Mn4Zr3Si6 (I4/mmm)

The starting structure is that of Zr3Cu4Si6 (I4/mmm), with Cu replaced by Mn.

VASP relaxed the atoms and the lattice in PBE, with PBE PAW potentials (Si, Mn_pv, Zr_sv), a 520 eV cutoff, Gaussian smearing of 0.1 eV and 7×7×7 k-points along the computed cell's own vectors. The spins are collinear and spin–orbit coupling is left out, so no moment has an orbital part. An atom's moment is the part within a sphere round it, so the atoms' moments needn't add up to the cell's. In a test, such moments on V to Ni lay typically 0.2 to 0.4 μB from measured ordered moments. In a test, a search of spin orders like the one below ended with antiparallel spins for three in four known antiferromagnets, and with parallel ones for seven in eight ferromagnets.

Computing times, on virtual CPUs of a shared Intel Xeon server
Method | k-points | Work | Runs | Total CPU time
PBE (VASP) | 7×7×7 | 1 cell of 13 atoms, relaxed | 5 | 2.6 h
A total includes any relaxation, mostly from another method's geometry, and further runs for band edges, spin states, other properties or references, whose cells and meshes can differ.

The PBE formation energy is against the pure elements, each relaxed by the same method, and has no fitted corrections. In a test on known compounds, such values lay typically 0.05 eV per atom from measured enthalpies, and over 0.18 in one case of ten. It doesn't show whether the crystal is stable against other compounds.

The crystal is tetragonal, I4/mmm (No. 139), with a = 3.708 Å, c = 28.741 Å. These and the sites are of the conventional cell, and the computed one has 13 atoms.

Element | Site | Position | Spin moment in PBE (μB)
Si | 4d | 0, 1/2, 1/4 | 0.01
Si | 4e | 0, 0, 0.4592 | −0.05
Si | 4e | 0, 0, 0.1428 | −0.06
Mn | 8g | 0, 1/2, 0.0902 | 1.99
Zr | 2a | 0, 0, 0 | −0.09
Zr | 4e | 0, 0, 0.3248 | −0.06

Net spin moment of the 13-atom cell: PBE gives 7.61 μB
Formation energy: PBE gives −0.593 eV/atom
Volume: PBE gives 15.20 Å³ per atom

In PBE the state given has parallel spins, and no gap or one of under 0.1 eV. Its spins started with sizes of 4 μB on Mn. The crystal was first relaxed from a start with parallel spins, and two other patterns of signs were then tried at that geometry. The first state is the one given. The nearest other had antiparallel spins that cancel, and lay within 1 meV per atom of Mn of it, above or below. So small a difference leaves the true order open. The relaxation kept the symmetry of the atoms and their starting spins. Any distortions of under 0.02 Å were then averaged out.